Crystal record: MnAl2B2 (P4/mbm)

This crystal was derived from FeAl2B2 (P4/mbm) by replacing Fe by Mn.

We optimised the atoms and lattice with plane-wave r2SCAN in our DFT code, keeping the symmetry. We then ran PBEsol+SOC (VASP) on the result. For comparison we relaxed it with the hybrid HSE06 (our DFT code) and PBEsol (our DFT code).

Computing times, on virtual CPUs of a shared AMD EPYC server
Method | k-points | One run
r2SCAN (our DFT code) | 6×6×10 | 78 s on 1 CPU
PBEsol (our DFT code) | 6×6×10 | 49 s on 1 CPU
PBEsol+SOC (VASP) | 6×6×10 | not given
MGGAC (VASP) | 6×6×10 | not given
r2SCAN (our DFT code, second run) | 6×6×10 | 38 s on 1 CPU
HSE06 (our DFT code) | 6×6×10 | 41 s on 6 CPUs
PBEsol+DMFT (w2dynamics) | 14×8×8 | not given
One run is the wall time to compute the 10-atom cell from scratch, at fixed geometry with those k-points, plus any analysis of its bands, orbitals and charges, which differs between methods. DMFT's k-points and times are for primitive cells, which can have fewer atoms, and one run covers its bands and all the iterations of its loop.

r2SCAN tends to overstate a metal's moments. The formation energy's elemental references include antiferromagnetic fcc Mn. HSE06 tends to make a metal's bands too wide and its moments too large, so a GGA is often nearer to measurement. The density of states is a broadened average over interpolated bands, and can be 20% or more from the value at the Fermi level itself. The spins were started parallel, and another order may lie lower.

Tetragonal, P4/mbm (No. 127), with a = 5.540 Å, c = 3.271 Å
B 4g (0.110, 0.390, 0)
Al 4h (0.317, 0.183, 1/2)
Mn 2a (0, 0, 0)

Property | r2SCAN | HSE06 | PBEsol | PBEsol+SOC
Formation energy (eV/atom) | −0.111 | n/a | −0.174 | n/a
Spin moment per atom (μB) | 0.41 | 0.53 | 0.08 | 0.15
Volume per atom (Å³) | 10.04 | n/a | 9.63 | n/a
Bulk modulus (GPa) | 173 | n/a | 202 | n/a
Density of states at E_F (states/eV per atom) | 0.37 | 0.23 | 0.55 | 0.55
Shear modulus (GPa) | 90 | n/a | 131 | n/a
Debye temperature from elasticity (K) | 701 | n/a | 837 | n/a
Highest phonon at Γ (cm⁻¹) | n/a | n/a | 783 | n/a

It has no band gap in r2SCAN, and the states at the Fermi level are mainly Mn d and B p. It has none in HSE06 either. The machine-learned potential SevenNet-0 disagrees on the formation energy, giving −0.310 eV/atom. Dynamical mean-field theory (PBEsol+DMFT in w2dynamics; U = 6 eV and J = 0.76 eV on Mn d) describes the paramagnet at 600 K. Such results depend on U and J. The paramagnet is a metal whose quasiparticles are damped, so its mass enhancement is rough. It has a mass enhancement of 2.1 and unscreened d moments of up to 1.1 μB.

At 0 K, PBEsol finds no imaginary vibration at the zone centre.